Relaxed structures from a DFT study of Ti on W's site in WSe2 (P63/mmc)

They can include metastable forms and reference structures, such as a clean host or a free molecule. Learned potentials proposed many of the starting structures, and made any amorphous part.

A periodic cell (Se36TiW17), relaxed in r2SCAN+rVV10:
54
Lattice="9.9001 0 0 4.95 8.5737 0 0 0 13.1509" pbc="T T T"
Se 8.239 0.949 1.644
Se 4.956 0.954 1.625
Se 3.299 3.813 1.629
Se 6.61 3.818 1.634
Se 4.958 6.681 1.638
Se 8.266 6.677 1.616
Se 11.549 6.676 1.623
Se 1.668 0.943 1.651
Se 9.9 3.834 1.651
W 3.313 1.895 3.285
W 6.578 1.9 3.284
Ti 9.884 1.899 3.285
W 4.942 4.759 3.285
W 8.245 4.796 3.285
W 11.55 4.781 3.285
W 6.631 7.6 3.284
W 9.896 7.619 3.285
W 13.176 7.603 3.285
Se 1.667 0.943 4.917
Se 8.24 0.948 4.925
Se 4.956 0.954 4.945
Se 3.299 3.813 4.94
Se 6.61 3.818 4.934
Se 9.9 3.834 4.918
Se 4.959 6.681 4.931
Se 11.549 6.675 4.946
Se 8.265 6.677 4.952
Se 3.298 1.901 8.199
Se 6.601 1.901 8.199
Se 9.9 1.903 8.198
Se 4.949 4.76 8.201
Se 8.25 4.759 8.199
Se 11.549 4.759 8.198
Se 6.6 7.62 8.2
Se 9.9 7.62 8.2
Se 13.199 7.619 8.199
W 1.655 0.959 9.86
W 4.955 0.959 9.86
W 8.256 0.958 9.86
W 3.304 3.815 9.86
W 6.606 3.815 9.86
W 9.906 3.814 9.859
W 4.955 6.674 9.859
W 8.255 6.673 9.859
W 11.556 6.673 9.859
Se 3.297 1.905 11.521
Se 6.598 1.904 11.52
Se 9.898 1.906 11.521
Se 4.947 4.763 11.518
Se 8.25 4.763 11.519
Se 11.546 4.763 11.52
Se 6.597 7.623 11.52
Se 9.899 7.622 11.518
Se 13.197 7.623 11.52

A periodic cell (Se36TiW17, atomic moments summing to 1.7 μB), relaxed in r2SCAN+rVV10:
54
Lattice="9.9001 0 0 4.95 8.5737 0 0 0 13.1509" pbc="T T T"
Se 1.661 0.945 1.634
Se 8.242 0.95 1.644
Se 4.947 0.954 1.621
Se 3.308 3.819 1.628
Se 6.61 3.817 1.631
Se 9.899 3.826 1.63
Se 4.958 6.687 1.637
Se 8.27 6.675 1.614
Se 11.544 6.667 1.615
W 3.306 1.911 3.285
W 6.564 1.903 3.285
Ti 9.898 1.907 3.285
W 4.952 4.769 3.284
W 8.257 4.788 3.285
W 11.549 4.768 3.284
W 6.641 7.608 3.284
W 9.902 7.618 3.284
W 13.165 7.593 3.283
Se 1.661 0.945 4.935
Se 8.242 0.949 4.925
Se 4.947 0.953 4.949
Se 3.307 3.82 4.941
Se 6.611 3.817 4.938
Se 9.899 3.826 4.939
Se 4.959 6.686 4.932
Se 8.269 6.676 4.955
Se 11.545 6.667 4.954
Se 3.299 1.903 8.199
Se 6.599 1.903 8.199
Se 9.898 1.903 8.198
Se 4.949 4.761 8.2
Se 8.25 4.761 8.199
Se 11.548 4.76 8.198
Se 6.598 7.62 8.199
Se 9.899 7.62 8.201
Se 13.199 7.62 8.199
W 1.655 0.958 9.86
W 4.955 0.959 9.86
W 8.255 0.958 9.859
W 3.304 3.815 9.859
W 6.606 3.815 9.859
W 9.905 3.815 9.859
W 4.955 6.674 9.86
W 8.254 6.673 9.859
W 11.556 6.672 9.859
Se 3.297 1.904 11.521
Se 6.599 1.904 11.52
Se 9.898 1.904 11.521
Se 4.948 4.763 11.519
Se 8.249 4.762 11.519
Se 11.548 4.762 11.519
Se 6.598 7.622 11.52
Se 9.898 7.62 11.518
Se 13.198 7.621 11.52

A periodic cell (Se36TiW17, charge +2), relaxed in r2SCAN+rVV10:
54
Lattice="9.9001 0 0 4.95 8.5737 0 0 0 13.1509" pbc="T T T"
Se 1.673 0.935 1.638
Se 4.953 0.961 1.628
Se 3.329 3.822 1.625
Se 6.627 3.818 1.632
Se 9.898 3.84 1.637
Se 4.972 6.696 1.633
Se 8.292 6.684 1.597
Se 11.551 6.659 1.621
Se 8.25 0.947 1.659
W 3.306 1.925 3.286
W 6.567 1.906 3.293
Ti 9.923 1.922 3.288
W 4.971 4.777 3.287
W 8.252 4.823 3.289
W 11.566 4.757 3.285
W 6.665 7.588 3.281
W 9.909 7.621 3.287
W 13.173 7.588 3.28
Se 1.673 0.938 4.93
Se 4.945 0.96 4.946
Se 8.243 0.953 4.919
Se 3.323 3.832 4.946
Se 6.629 3.822 4.944
Se 9.898 3.84 4.937
Se 4.969 6.697 4.936
Se 8.286 6.692 4.974
Se 11.556 6.665 4.95
Se 3.312 1.909 8.207
Se 6.611 1.906 8.207
Se 9.911 1.907 8.208
Se 4.962 4.765 8.211
Se 8.264 4.767 8.206
Se 11.56 4.764 8.204
Se 6.612 7.625 8.207
Se 9.911 7.627 8.212
Se 13.213 7.627 8.205
W 1.669 0.964 9.864
W 4.967 0.97 9.866
W 8.269 0.965 9.863
W 3.317 3.822 9.863
W 6.621 3.82 9.863
W 9.918 3.825 9.863
W 4.968 6.686 9.864
W 8.267 6.68 9.863
W 11.571 6.677 9.861
Se 3.306 1.913 11.523
Se 6.613 1.913 11.522
Se 9.908 1.913 11.519
Se 4.959 4.772 11.515
Se 8.26 4.771 11.52
Se 11.56 4.771 11.519
Se 6.611 7.63 11.521
Se 9.911 7.627 11.515
Se 13.207 7.63 11.52

A periodic cell (Se36TiW17, charge -2), relaxed in r2SCAN+rVV10:
54
Lattice="9.9001 0 0 4.95 8.5737 0 0 0 13.1509" pbc="T T T"
Se 1.655 0.951 1.62
Se 4.955 0.95 1.597
Se 8.247 0.951 1.622
Se 3.295 3.808 1.624
Se 6.606 3.813 1.622
Se 9.902 3.818 1.62
Se 4.955 6.673 1.623
Se 8.257 6.673 1.616
Se 11.549 6.675 1.601
W 3.32 1.885 3.273
W 6.569 1.895 3.273
Ti 9.893 1.896 3.276
W 4.946 4.758 3.273
W 8.248 4.775 3.273
W 11.543 4.785 3.273
W 6.611 7.609 3.274
W 9.901 7.621 3.273
W 13.178 7.597 3.274
Se 4.954 0.949 4.948
Se 8.246 0.949 4.926
Se 1.657 0.95 4.927
Se 3.295 3.808 4.922
Se 6.606 3.813 4.924
Se 9.902 3.816 4.927
Se 4.954 6.671 4.925
Se 8.258 6.673 4.93
Se 11.549 6.674 4.945
Se 3.298 1.904 8.184
Se 6.6 1.904 8.184
Se 9.899 1.904 8.182
Se 4.948 4.762 8.184
Se 8.249 4.761 8.184
Se 11.548 4.761 8.183
Se 6.598 7.62 8.184
Se 9.899 7.62 8.186
Se 13.199 7.621 8.183
W 1.655 0.957 9.848
W 4.955 0.959 9.849
W 8.256 0.957 9.848
W 3.305 3.814 9.848
W 6.605 3.814 9.848
W 9.905 3.814 9.849
W 4.955 6.672 9.848
W 8.254 6.672 9.848
W 11.557 6.671 9.848
Se 3.298 1.902 11.514
Se 6.601 1.902 11.514
Se 9.899 1.903 11.514
Se 4.949 4.761 11.513
Se 8.249 4.76 11.513
Se 11.549 4.761 11.513
Se 6.599 7.62 11.513
Se 9.9 7.619 11.511
Se 13.2 7.62 11.513

A periodic cell (Se36TiW17, charge -1, atomic moments summing to 0.9 μB), relaxed in r2SCAN+rVV10:
54
Lattice="9.9001 0 0 4.95 8.5737 0 0 0 13.1509" pbc="T T T"
Se 1.665 0.948 1.641
Se 4.954 0.954 1.618
Se 8.241 0.95 1.639
Se 3.299 3.814 1.63
Se 6.611 3.817 1.634
Se 9.901 3.83 1.643
Se 4.957 6.679 1.635
Se 8.263 6.678 1.618
Se 11.549 6.676 1.618
W 3.317 1.897 3.284
W 6.574 1.899 3.285
Ti 9.889 1.897 3.284
W 4.945 4.76 3.284
W 8.247 4.793 3.285
W 11.55 4.784 3.285
W 6.624 7.603 3.284
W 9.898 7.62 3.284
W 13.178 7.601 3.284
Se 1.666 0.946 4.927
Se 8.242 0.949 4.931
Se 3.299 3.813 4.939
Se 6.611 3.816 4.935
Se 9.902 3.829 4.927
Se 4.958 6.678 4.934
Se 4.954 0.953 4.951
Se 8.263 6.678 4.951
Se 11.55 6.675 4.951
Se 3.298 1.903 8.197
Se 6.6 1.903 8.197
Se 9.899 1.904 8.196
Se 4.949 4.762 8.198
Se 8.249 4.761 8.197
Se 11.548 4.761 8.196
Se 6.598 7.621 8.197
Se 9.899 7.621 8.199
Se 13.199 7.621 8.196
W 1.654 0.958 9.859
W 4.955 0.959 9.86
W 8.256 0.958 9.859
W 3.304 3.815 9.859
W 6.605 3.815 9.86
W 9.905 3.815 9.859
W 4.955 6.673 9.859
W 8.255 6.673 9.859
W 11.556 6.672 9.859
Se 3.297 1.904 11.523
Se 6.599 1.904 11.523
Se 9.899 1.904 11.523
Se 4.948 4.762 11.521
Se 8.249 4.762 11.522
Se 11.548 4.762 11.522
Se 6.598 7.621 11.522
Se 9.9 7.62 11.52
Se 13.199 7.621 11.522

A periodic cell (Se36TiW17, charge +1, atomic moments summing to 2.6 μB), relaxed in r2SCAN+rVV10:
54
Lattice="9.9001 0 0 4.95 8.5737 0 0 0 13.1509" pbc="T T T"
Se 1.669 0.94 1.637
Se 4.962 0.946 1.599
Se 8.244 0.948 1.637
Se 3.29 3.806 1.639
Se 6.61 3.813 1.632
Se 9.901 3.839 1.639
Se 4.957 6.676 1.629
Se 8.268 6.679 1.597
Se 11.544 6.685 1.598
W 3.343 1.876 3.284
W 6.56 1.893 3.289
Ti 9.893 1.901 3.285
W 4.945 4.759 3.285
W 8.235 4.813 3.286
W 11.546 4.817 3.285
W 6.633 7.583 3.283
W 9.902 7.624 3.285
W 13.172 7.591 3.28
Se 1.671 0.943 4.93
Se 8.242 0.951 4.932
Se 3.288 3.809 4.93
Se 6.611 3.816 4.939
Se 9.898 3.839 4.932
Se 4.955 6.676 4.938
Se 4.958 0.944 4.971
Se 8.265 6.684 4.972
Se 11.547 6.687 4.969
Se 3.299 1.903 8.201
Se 6.599 1.902 8.201
Se 9.899 1.903 8.2
Se 4.949 4.76 8.202
Se 8.25 4.761 8.2
Se 11.548 4.759 8.2
Se 6.598 7.619 8.201
Se 9.898 7.62 8.205
Se 13.2 7.621 8.2
W 1.655 0.958 9.859
W 4.956 0.96 9.861
W 8.256 0.958 9.859
W 3.304 3.815 9.859
W 6.606 3.815 9.859
W 9.906 3.816 9.86
W 4.956 6.675 9.86
W 8.253 6.672 9.859
W 11.557 6.673 9.858
Se 3.296 1.904 11.519
Se 6.601 1.905 11.519
Se 9.898 1.904 11.518
Se 4.947 4.763 11.517
Se 8.248 4.762 11.518
Se 11.548 4.763 11.518
Se 6.599 7.622 11.518
Se 9.898 7.62 11.514
Se 13.197 7.621 11.518

A periodic cell (Se76TiW37), relaxed in r2SCAN+rVV10:
114
Lattice="-11.5501 -8.5737 0 -13.2001 5.7158 0 -6.6001 0 -13.1509" pbc="T T T"
Se -16.471 -7.635 -11.498
Se -24.733 -4.766 -11.526
Se -21.437 -4.765 -11.521
Se -14.86 -4.769 -11.52
Se -18.149 -4.728 -11.499
Se -26.369 -1.916 -11.53
Se -23.086 -1.904 -11.527
Se -19.801 -1.871 -11.53
Se -16.496 -1.874 -11.531
Se -13.209 -1.913 -11.526
Se -9.923 -1.92 -11.529
Se -24.756 0.947 -11.526
Se -11.572 0.943 -11.529
Se -8.277 0.938 -11.502
Se -21.452 0.967 -11.528
Se -18.15 0.97 -11.527
Se -14.848 0.955 -11.532
Se -19.799 3.825 -11.521
Se -16.474 3.797 -11.531
Ti -18.155 -6.67 -9.863
W -14.804 -6.685 -9.863
W -26.383 -3.817 -9.863
W -23.083 -3.813 -9.863
W -19.806 -3.763 -9.863
W -16.492 -3.763 -9.863
W -13.215 -3.822 -9.863
W -24.734 -0.956 -9.863
W -11.564 -0.96 -9.863
W -8.282 -0.98 -9.863
W -21.45 -0.935 -9.863
W -18.149 -0.933 -9.863
W -14.847 -0.942 -9.863
W -23.11 1.899 -9.863
W -19.802 1.923 -9.863
W -16.49 1.901 -9.863
W -13.206 1.903 -9.863
W -9.938 1.895 -9.863
W -18.114 4.736 -9.863
Se -16.471 -7.635 -8.228
Se -21.437 -4.765 -8.206
Se -14.86 -4.769 -8.206
Se -11.556 -4.769 -8.2
Se -18.149 -4.728 -8.228
Se -26.369 -1.916 -8.196
Se -23.086 -1.904 -8.2
Se -19.801 -1.871 -8.196
Se -16.497 -1.874 -8.196
Se -13.209 -1.913 -8.201
Se -9.923 -1.92 -8.197
Se -11.572 0.943 -8.197
Se -8.277 0.938 -8.224
Se -21.452 0.967 -8.199
Se -18.15 0.97 -8.2
Se -14.847 0.955 -8.194
Se -19.8 3.825 -8.206
Se -16.474 3.797 -8.195
Se -13.184 3.808 -8.2
Se -18.15 -6.668 -4.954
Se -14.85 -6.669 -4.952
Se -23.1 -3.81 -4.95
Se -19.799 -3.81 -4.952
Se -16.5 -3.811 -4.952
Se -18.15 -0.953 -4.951
Se -14.849 -0.953 -4.951
Se -11.55 -0.952 -4.951
Se -8.251 -0.952 -4.953
Se -4.949 -0.952 -4.952
Se -19.801 1.906 -4.951
Se -16.5 1.906 -4.951
Se -13.2 1.906 -4.95
Se -9.9 1.905 -4.953
Se -11.55 -6.668 -4.949
Se -13.2 -3.811 -4.95
Se -9.9 -3.811 -4.95
Se -21.451 -0.952 -4.95
Se -14.85 4.764 -4.95
W -13.2 -7.621 -3.286
W -21.449 -4.763 -3.289
W -18.149 -4.763 -3.289
W -14.85 -4.763 -3.288
W -11.549 -4.763 -3.286
W -8.25 -4.763 -3.286
W -23.1 -1.905 -3.286
W -19.8 -1.905 -3.288
W -16.5 -1.905 -3.288
W -13.199 -1.905 -3.287
W -9.899 -1.905 -3.288
W -6.6 -1.904 -3.289
W -18.15 0.953 -3.288
W -14.85 0.953 -3.288
W -11.549 0.954 -3.288
W -8.249 0.953 -3.29
W -4.949 0.953 -3.289
W -16.5 3.812 -3.288
W -13.2 3.812 -3.286
Se -14.85 -6.669 -1.624
Se -11.55 -6.669 -1.622
Se -23.099 -3.81 -1.623
Se -19.8 -3.811 -1.625
Se -16.5 -3.811 -1.625
Se -13.199 -3.811 -1.623
Se -9.901 -3.81 -1.622
Se -6.6 -3.81 -1.625
Se -21.45 -0.953 -1.623
Se -18.15 -0.953 -1.625
Se -14.85 -0.953 -1.625
Se -11.55 -0.953 -1.625
Se -8.25 -0.952 -1.626
Se -4.95 -0.952 -1.625
Se -16.5 1.905 -1.625
Se -13.2 1.906 -1.624
Se -9.9 1.906 -1.626
Se -6.6 1.905 -1.626
Se -14.851 4.764 -1.623

A periodic cell (Se76TiW37, charge -2), relaxed in r2SCAN+rVV10:
114
Lattice="-11.5501 -8.5737 0 -13.2001 5.7158 0 -6.6001 0 -13.1509" pbc="T T T"
Se -16.493 -7.628 -11.52
Se -24.743 -4.769 -11.526
Se -21.444 -4.768 -11.521
Se -18.152 -4.753 -11.522
Se -14.859 -4.77 -11.52
Se -26.391 -1.914 -11.531
Se -23.094 -1.907 -11.525
Se -19.801 -1.895 -11.53
Se -16.503 -1.896 -11.532
Se -13.209 -1.911 -11.526
Se -9.913 -1.911 -11.53
Se -24.758 0.946 -11.526
Se -11.558 0.945 -11.531
Se -8.259 0.946 -11.521
Se -21.455 0.959 -11.526
Se -18.152 0.96 -11.525
Se -14.85 0.951 -11.528
Se -19.802 3.818 -11.521
Se -16.492 3.807 -11.53
Ti -18.153 -6.67 -9.863
W -14.825 -6.677 -9.863
W -26.39 -3.815 -9.863
W -23.095 -3.812 -9.863
W -19.808 -3.786 -9.863
W -16.495 -3.785 -9.863
W -13.204 -3.814 -9.863
W -24.745 -0.961 -9.863
W -11.561 -0.958 -9.863
W -8.271 -0.973 -9.863
W -21.447 -0.942 -9.863
W -18.148 -0.943 -9.863
W -14.856 -0.948 -9.863
W -23.113 1.904 -9.863
W -19.802 1.911 -9.863
W -16.493 1.907 -9.863
W -13.201 1.898 -9.863
W -9.925 1.898 -9.863
W -18.133 4.744 -9.863
Se -16.493 -7.627 -8.206
Se -21.444 -4.768 -8.205
Se -18.152 -4.753 -8.205
Se -14.859 -4.77 -8.205
Se -11.557 -4.77 -8.2
Se -26.391 -1.914 -8.195
Se -23.094 -1.907 -8.2
Se -19.8 -1.895 -8.196
Se -16.503 -1.896 -8.194
Se -13.209 -1.911 -8.2
Se -9.913 -1.911 -8.195
Se -11.558 0.945 -8.195
Se -8.26 0.946 -8.204
Se -21.455 0.959 -8.2
Se -18.151 0.96 -8.201
Se -14.85 0.952 -8.198
Se -19.802 3.818 -8.205
Se -16.491 3.807 -8.196
Se -13.193 3.805 -8.2
Se -18.149 -6.668 -4.959
Se -14.849 -6.668 -4.956
Se -11.55 -6.668 -4.952
Se -23.1 -3.809 -4.954
Se -19.801 -3.811 -4.956
Se -16.5 -3.811 -4.957
Se -13.199 -3.811 -4.954
Se -9.9 -3.811 -4.953
Se -21.451 -0.953 -4.953
Se -18.15 -0.953 -4.954
Se -14.849 -0.953 -4.954
Se -11.549 -0.953 -4.954
Se -8.249 -0.952 -4.957
Se -4.95 -0.951 -4.957
Se -19.8 1.906 -4.954
Se -16.5 1.907 -4.954
Se -13.199 1.907 -4.954
Se -9.899 1.907 -4.957
Se -14.85 4.765 -4.953
W -13.201 -7.62 -3.286
W -21.452 -4.763 -3.288
W -18.151 -4.764 -3.291
W -14.85 -4.764 -3.288
W -11.55 -4.764 -3.285
W -8.25 -4.764 -3.287
W -23.101 -1.906 -3.285
W -19.801 -1.906 -3.287
W -16.5 -1.907 -3.289
W -13.2 -1.907 -3.287
W -9.899 -1.906 -3.288
W -6.6 -1.905 -3.289
W -18.15 0.952 -3.288
W -14.85 0.952 -3.288
W -11.55 0.952 -3.289
W -8.25 0.952 -3.291
W -4.95 0.953 -3.29
W -16.5 3.811 -3.288
W -13.201 3.811 -3.287
Se -14.85 -6.667 -1.619
Se -11.55 -6.668 -1.616
Se -23.1 -3.809 -1.618
Se -19.799 -3.811 -1.622
Se -16.5 -3.811 -1.622
Se -13.199 -3.811 -1.619
Se -9.899 -3.81 -1.619
Se -6.599 -3.81 -1.621
Se -21.45 -0.952 -1.618
Se -18.149 -0.953 -1.622
Se -14.849 -0.953 -1.622
Se -11.548 -0.952 -1.621
Se -8.248 -0.951 -1.623
Se -4.949 -0.951 -1.622
Se -16.499 1.907 -1.622
Se -13.199 1.906 -1.621
Se -9.899 1.906 -1.623
Se -6.599 1.906 -1.623
Se -14.849 4.765 -1.619

A periodic cell (Se76TiW37, charge -1, atomic moments summing to 0.9 μB), relaxed in r2SCAN+rVV10:
114
Lattice="-11.5501 -8.5737 0 -13.2001 5.7158 0 -6.6001 0 -13.1509" pbc="T T T"
Se -16.475 -7.632 -11.508
Se -24.737 -4.765 -11.526
Se -21.439 -4.765 -11.521
Se -14.858 -4.767 -11.52
Se -18.149 -4.733 -11.507
Se -26.376 -1.913 -11.53
Se -23.088 -1.904 -11.527
Se -19.8 -1.878 -11.531
Se -16.498 -1.881 -11.531
Se -13.207 -1.91 -11.525
Se -9.917 -1.916 -11.53
Se -24.755 0.948 -11.526
Se -11.566 0.945 -11.53
Se -8.272 0.941 -11.51
Se -21.452 0.965 -11.526
Se -18.149 0.967 -11.526
Se -14.848 0.955 -11.531
Se -19.799 3.823 -11.521
Se -16.48 3.802 -11.531
Ti -18.152 -6.67 -9.863
W -14.811 -6.68 -9.863
W -26.386 -3.816 -9.863
W -23.087 -3.811 -9.863
W -19.806 -3.769 -9.863
W -16.492 -3.77 -9.863
W -13.208 -3.817 -9.863
W -24.738 -0.957 -9.863
W -11.56 -0.958 -9.863
W -8.275 -0.976 -9.863
W -21.447 -0.937 -9.863
W -18.149 -0.935 -9.863
W -14.85 -0.943 -9.863
W -23.11 1.902 -9.863
W -19.801 1.919 -9.863
W -16.49 1.905 -9.863
W -13.204 1.902 -9.863
W -9.934 1.897 -9.863
W -18.121 4.74 -9.863
Se -16.475 -7.632 -8.218
Se -21.439 -4.765 -8.206
Se -14.858 -4.768 -8.206
Se -11.554 -4.768 -8.2
Se -18.149 -4.733 -8.219
Se -26.376 -1.914 -8.196
Se -23.088 -1.904 -8.2
Se -19.8 -1.878 -8.196
Se -16.498 -1.881 -8.195
Se -13.207 -1.911 -8.201
Se -9.917 -1.916 -8.196
Se -11.566 0.945 -8.196
Se -8.272 0.941 -8.216
Se -21.452 0.965 -8.2
Se -18.149 0.967 -8.2
Se -14.848 0.955 -8.195
Se -19.799 3.823 -8.205
Se -16.48 3.802 -8.195
Se -13.187 3.809 -8.2
Se -18.15 -6.668 -4.955
Se -14.849 -6.669 -4.952
Se -23.1 -3.81 -4.951
Se -19.8 -3.81 -4.953
Se -16.5 -3.811 -4.953
Se -13.2 -3.811 -4.951
Se -9.9 -3.811 -4.95
Se -21.451 -0.953 -4.95
Se -18.15 -0.953 -4.952
Se -14.849 -0.953 -4.951
Se -11.55 -0.953 -4.951
Se -8.25 -0.952 -4.954
Se -4.949 -0.952 -4.953
Se -19.801 1.905 -4.952
Se -16.5 1.906 -4.951
Se -13.2 1.906 -4.951
Se -9.9 1.906 -4.953
Se -14.85 4.764 -4.951
Se -11.55 -6.668 -4.949
W -13.2 -7.62 -3.286
W -21.45 -4.762 -3.288
W -18.15 -4.763 -3.29
W -14.85 -4.763 -3.288
W -11.55 -4.763 -3.285
W -8.25 -4.763 -3.286
W -23.1 -1.905 -3.285
W -19.8 -1.905 -3.288
W -16.5 -1.906 -3.288
W -13.199 -1.906 -3.287
W -9.899 -1.905 -3.288
W -6.6 -1.904 -3.289
W -18.15 0.953 -3.288
W -14.85 0.953 -3.288
W -11.549 0.953 -3.288
W -8.249 0.953 -3.29
W -4.949 0.953 -3.289
W -16.5 3.812 -3.288
W -13.2 3.812 -3.286
Se -14.85 -6.669 -1.623
Se -11.55 -6.668 -1.62
Se -23.1 -3.81 -1.622
Se -19.8 -3.811 -1.625
Se -16.5 -3.811 -1.624
Se -13.2 -3.811 -1.622
Se -9.9 -3.81 -1.622
Se -6.6 -3.81 -1.624
Se -21.45 -0.953 -1.622
Se -18.15 -0.953 -1.624
Se -14.85 -0.953 -1.624
Se -11.549 -0.953 -1.624
Se -8.249 -0.952 -1.625
Se -4.95 -0.952 -1.625
Se -16.5 1.906 -1.624
Se -13.2 1.906 -1.623
Se -9.899 1.906 -1.625
Se -6.6 1.905 -1.626
Se -14.85 4.764 -1.622

A periodic cell (Se36TiW17, charge +1, net moment 1 μB), relaxed in HSE06:
54
Lattice="9.9001 0 0 4.95 8.5737 0 0 0 13.1509" pbc="T T T"
Se 1.671 0.94 1.648
Se 4.959 0.94 1.601
Se 6.61 3.811 1.645
Se 9.9 3.84 1.648
Se 4.954 6.678 1.642
Se 8.27 6.681 1.601
Se 11.54 6.686 1.6
Se 8.243 0.949 1.652
Se 3.288 3.805 1.651
W 3.354 1.87 3.284
W 6.549 1.883 3.288
Ti 9.898 1.904 3.284
W 4.947 4.76 3.284
W 8.237 4.825 3.286
W 11.547 4.829 3.285
W 6.644 7.579 3.283
W 9.903 7.625 3.284
W 13.158 7.587 3.281
Se 1.671 0.942 4.92
Se 8.242 0.95 4.917
Se 3.286 3.807 4.918
Se 6.611 3.812 4.925
Se 9.899 3.84 4.921
Se 4.953 6.677 4.925
Se 4.957 0.939 4.969
Se 8.268 6.684 4.968
Se 11.542 6.688 4.967
Se 3.3 1.904 8.211
Se 6.599 1.903 8.211
Se 9.9 1.904 8.21
Se 4.949 4.761 8.211
Se 8.25 4.762 8.21
Se 11.549 4.76 8.21
Se 6.599 7.62 8.211
Se 9.899 7.621 8.213
Se 13.201 7.621 8.21
W 1.655 0.957 9.86
W 4.954 0.959 9.861
W 8.255 0.957 9.859
W 3.304 3.814 9.859
W 6.606 3.815 9.859
W 9.905 3.815 9.859
W 4.955 6.674 9.86
W 8.253 6.672 9.86
W 11.556 6.672 9.858
Se 3.297 1.905 11.51
Se 6.601 1.906 11.509
Se 9.899 1.905 11.509
Se 4.948 4.763 11.508
Se 8.249 4.763 11.508
Se 11.549 4.763 11.508
Se 6.599 7.622 11.509
Se 9.899 7.62 11.506
Se 13.198 7.621 11.508

A periodic cell (Se36TiW17, charge -1, net moment 1 μB), relaxed in HSE06:
54
Lattice="9.9001 0 0 4.95 8.5737 0 0 0 13.1509" pbc="T T T"
Se 8.24 0.949 1.648
Se 4.953 0.954 1.628
Se 3.298 3.813 1.64
Se 6.61 3.816 1.643
Se 4.956 6.678 1.645
Se 8.262 6.677 1.628
Se 11.548 6.675 1.627
Se 1.664 0.947 1.651
Se 9.9 3.829 1.653
W 3.318 1.898 3.284
W 6.575 1.899 3.285
Ti 9.89 1.897 3.284
W 4.946 4.761 3.284
W 8.248 4.793 3.285
W 11.55 4.785 3.285
W 6.625 7.604 3.284
W 9.899 7.62 3.284
W 13.179 7.602 3.284
Se 1.665 0.945 4.917
Se 8.241 0.948 4.921
Se 4.953 0.952 4.941
Se 3.298 3.812 4.929
Se 6.61 3.816 4.926
Se 9.901 3.828 4.917
Se 4.957 6.678 4.924
Se 8.262 6.677 4.941
Se 11.549 6.675 4.942
Se 3.299 1.904 8.206
Se 6.601 1.904 8.206
Se 9.9 1.905 8.206
Se 4.949 4.762 8.207
Se 8.25 4.762 8.207
Se 11.549 4.762 8.206
Se 6.599 7.621 8.207
Se 9.9 7.621 8.208
Se 13.2 7.621 8.206
W 1.654 0.957 9.859
W 4.954 0.959 9.86
W 8.255 0.957 9.859
W 3.303 3.814 9.859
W 6.604 3.814 9.86
W 9.905 3.814 9.859
W 4.954 6.673 9.859
W 8.254 6.672 9.859
W 11.556 6.672 9.859
Se 3.298 1.905 11.513
Se 6.6 1.904 11.513
Se 9.9 1.905 11.514
Se 4.949 4.763 11.512
Se 8.25 4.763 11.512
Se 11.549 4.763 11.513
Se 6.599 7.622 11.512
Se 9.901 7.621 11.511
Se 13.2 7.622 11.513

A periodic cell (Se36TiW17, charge -2), relaxed in HSE06:
54
Lattice="9.9001 0 0 4.95 8.5737 0 0 0 13.1509" pbc="T T T"
Se 4.954 0.95 1.607
Se 1.655 0.951 1.63
Se 8.246 0.951 1.631
Se 3.294 3.807 1.633
Se 6.605 3.812 1.631
Se 9.901 3.817 1.629
Se 4.954 6.672 1.632
Se 8.256 6.672 1.626
Se 11.548 6.674 1.611
W 3.32 1.886 3.273
W 6.569 1.895 3.273
Ti 9.893 1.897 3.275
W 4.946 4.759 3.273
W 8.249 4.776 3.273
W 11.544 4.786 3.273
W 6.612 7.61 3.274
W 9.902 7.622 3.273
W 13.179 7.598 3.273
Se 1.656 0.95 4.918
Se 4.954 0.948 4.939
Se 8.245 0.949 4.917
Se 3.294 3.807 4.913
Se 6.605 3.812 4.915
Se 9.901 3.815 4.917
Se 4.953 6.671 4.915
Se 8.257 6.672 4.921
Se 11.548 6.674 4.935
Se 3.299 1.904 8.193
Se 6.601 1.904 8.193
Se 9.9 1.905 8.192
Se 4.949 4.762 8.193
Se 8.25 4.762 8.194
Se 11.549 4.762 8.193
Se 6.599 7.62 8.193
Se 9.9 7.621 8.195
Se 13.2 7.622 8.193
W 1.654 0.956 9.848
W 4.954 0.958 9.849
W 8.255 0.956 9.848
W 3.304 3.813 9.848
W 6.604 3.813 9.848
W 9.905 3.813 9.849
W 4.954 6.671 9.848
W 8.253 6.671 9.848
W 11.556 6.671 9.848
Se 3.299 1.903 11.504
Se 6.602 1.903 11.504
Se 9.9 1.903 11.505
Se 4.95 4.761 11.504
Se 8.25 4.761 11.503
Se 11.55 4.761 11.504
Se 6.6 7.621 11.503
Se 9.901 7.619 11.502
Se 13.201 7.621 11.504

A periodic cell (Se36TiW17, charge +2), relaxed in HSE06:
54
Lattice="9.9001 0 0 4.95 8.5737 0 0 0 13.1509" pbc="T T T"
Se 4.948 0.959 1.633
Se 3.329 3.823 1.633
Se 6.628 3.816 1.642
Se 9.899 3.84 1.65
Se 4.972 6.697 1.644
Se 8.293 6.684 1.599
Se 11.546 6.657 1.626
Se 1.674 0.933 1.653
Se 8.248 0.945 1.675
W 3.311 1.931 3.287
W 6.555 1.905 3.293
Ti 9.931 1.928 3.288
W 4.974 4.778 3.287
W 8.251 4.834 3.289
W 11.573 4.76 3.286
W 6.677 7.58 3.282
W 9.907 7.621 3.287
W 13.164 7.579 3.279
Se 1.674 0.936 4.918
Se 4.941 0.958 4.941
Se 8.243 0.951 4.899
Se 3.323 3.832 4.94
Se 6.629 3.821 4.934
Se 9.897 3.842 4.925
Se 4.968 6.699 4.924
Se 11.55 6.663 4.945
Se 8.288 6.691 4.973
Se 3.313 1.909 8.217
Se 6.611 1.907 8.217
Se 9.912 1.909 8.218
Se 4.963 4.767 8.22
Se 8.264 4.768 8.216
Se 11.56 4.765 8.215
Se 6.612 7.625 8.217
Se 9.912 7.628 8.22
Se 13.213 7.628 8.215
W 1.668 0.963 9.864
W 4.966 0.968 9.866
W 8.268 0.964 9.863
W 3.317 3.821 9.863
W 6.62 3.82 9.863
W 9.917 3.824 9.863
W 4.967 6.685 9.864
W 8.267 6.68 9.863
W 11.569 6.678 9.861
Se 3.307 1.913 11.512
Se 6.614 1.913 11.511
Se 9.909 1.913 11.509
Se 4.96 4.773 11.506
Se 8.26 4.771 11.509
Se 11.561 4.772 11.509
Se 6.612 7.63 11.51
Se 9.912 7.628 11.506
Se 13.208 7.63 11.509
